Computed properties of Au5In2Sn2 (P-3m1)

This crystal was derived from Au5In2Sb2 (P-3m1) by replacing Sb by Sn.

The geometry is from PBEsol (VASP, 450 eV cutoff) under symmetry constraints.

Computing times, on virtual CPUs of a shared AMD EPYC server
Method | k-points | One run
PBEsol (VASP) | 9×9×3 | 2.7 min on 1 CPU
One run is the wall time to compute the 9-atom cell from scratch, at fixed geometry with those k-points, plus any analysis of its bands, orbitals and charges, which differs between methods.

In a related crystal, the density of states at E_F still moved on a denser k-mesh. The density of states is a broadened average over interpolated bands, and can be 20% or more from the value at the Fermi level itself.

data_Au5In2Sn2
_symmetry_space_group_name_H-M 'P-3m1'
_symmetry_Int_Tables_number 164
_cell_length_a 4.285
_cell_length_b 4.285
_cell_length_c 12.138
_cell_angle_alpha 90
_cell_angle_beta 90
_cell_angle_gamma 120
loop_
_atom_site_label
_atom_site_fract_x
_atom_site_fract_y
_atom_site_fract_z
In1 0 0 0.3454
Sn1 0.6667 0.3333 0.1176
Au1 0 0 0
Au2 0.3333 0.6667 0.2321
Au3 0.6667 0.3333 0.4506

Method | Formation energy (eV/atom) | Volume per atom (Å³) | Density of states at E_F (states/eV per atom)
PBEsol | −0.113 | 21.45 | 0.35

It has no band gap in PBEsol. r2SCAN in the program GPAW has no result, as it relaxes the crystal to another structure. The machine-learned potential PET-OMAD-S has no result, as it relaxes the parent to another structure.